Cubic MgRuPtAl from first principles

MgRuPtAl was derived from MgRhPtAl (F-43m) by replacing Rh by Ru.

Our DFT code relaxed the cell in r2SCAN, with our DFT code's soft PAW datasets, plane waves to 500 eV, Gaussian smearing of 0.1 eV. A copy was also relaxed with PBEsol (our DFT code).

Computing times, on virtual CPUs of a shared AMD EPYC server
Method | k-points | One run
r2SCAN (our DFT code) | 10×10×10 | 24 s on 1 CPU
PBEsol (our DFT code) | 10×10×10 | 14 s on 1 CPU
OFR2 (VASP) | 10×10×10 | not given
r2SCAN+SOC (VASP) | 10×10×10 | not given
HSE06 (our DFT code) | 8×8×8 | 43 s on 2 CPUs
HSEsol (our DFT code) | 8×8×8 | 43 s on 2 CPUs
RPA@r2SCAN (VASP) | n/a | not given
PBEsol+DMFT (w2dynamics) | 18×18×18 | not given
One run is the wall time to compute the 4-atom cell from scratch, at fixed geometry with those k-points, plus any analysis of its bands, orbitals and charges, which differs between methods. The RPA's time for a cell covers about twenty starts of its program, on the primitive cell and several k-meshes, which count as one run. DMFT's k-points and times are for primitive cells, which can have fewer atoms, and one run covers its bands and all the iterations of its loop.

The plasma energy is the unscreened one, from the bands' slopes on the Fermi surface, which was sampled on a fine grid of its own, and not on the k-mesh. It is not the plasmon's energy, which is shifted by transitions between bands. Among metals that have been measured, Drude fits to optical data mostly come within 10% of such values for simple and noble metals. They are up to about 40% lower for transition metals and their compounds, and lower still for strongly correlated ones. Spin-orbit coupling can matter with Pt: in tests on metals with 5d elements, it lowered the plasma energy by 5% typically and 17% at most. The resistivity is only the part that phonons cause in a perfect, ordered crystal, by the Boltzmann equation with harmonic phonons and no thermal expansion. ABINIT's is scaled to our DFT code's PBEsol plasma energy. In tests, half of 74 compounds measured 1.1 to 2 times r2SCAN's value, or 1.2 to 2.1 times PBEsol's, in part from their defects. A quarter measured more, carbides often several times as much, and a few about a third less than was computed. Spin-orbit coupling is left out, and can matter with Pt: in tests with Ta, W, Re, Ir and Pt, leaving it out put the resistivity 4 to 36% low.

The crystal is cubic (F-43m). Its primitive cell in POSCAR format:
MgRuPtAl
1.0
0 3.0444 3.0444
3.0444 0 3.0444
3.0444 3.0444 0
Mg Al Ru Pt
1 1 1 1
Direct
0 0 0
0.5 0.5 0.5
0.75 0.75 0.75
0.25 0.25 0.25

At 0 K, r2SCAN finds no imaginary vibration in a supercell of 256 atoms. The RPA's numerical error is about 5 meV per atom in a crystal with a clear gap and 15 in one without, or at times three times that, so it doesn't resolve smaller differences. In RPA@r2SCAN (VASP), at the r2SCAN geometry, this crystal's formation energy from the elements is −0.711 eV/atom.

Property | r2SCAN | PBEsol
Formation energy (eV/atom) | −0.748 | −0.654
Volume per atom (Å³) | 14.11 | 14.01
Resistivity from phonons at 300 K (mean over directions), in μΩ cm | 3.21 | 3.40
Drude plasma energy (mean over directions), in eV | 6.21 | 5.98

It has no band gap in r2SCAN. It has none in HSE06 or HSEsol either. Dynamical mean-field theory (PBEsol+DMFT in w2dynamics; U = 4.7 eV and J = 0.62 eV on Ru d) describes the paramagnet at 600 K. Such results depend on U and J. The paramagnet is a Fermi liquid. It has a mass enhancement of 1.1 and no large unscreened d moment.